Relaxed structures: Ta2C

The outermost plane of Ta on both faces of a (10-10) film of Ta2C was replaced by Ti, V or Nb. The film has 9 atoms in its cell. They relaxed, at the in-plane lattice that an earlier step gave it.

A (10-10) film of Ta2C, about 8 Å thick, with Ti for the outermost Ta, spin-polarized, relaxed in PBEsol:
9
Lattice="3.0955 0 0 0 4.9207 0 0 0 19.696" pbc="T T F"
Ti 0 1.245 6.529
C 1.548 0.027 7.101
Ta 0 3.753 8.035
Ta 1.548 1.283 8.979
C 0 0 9.848
Ta 1.548 3.638 10.717
Ta 0 1.167 11.661
C 1.548 4.894 12.595
Ti 0 3.676 13.167
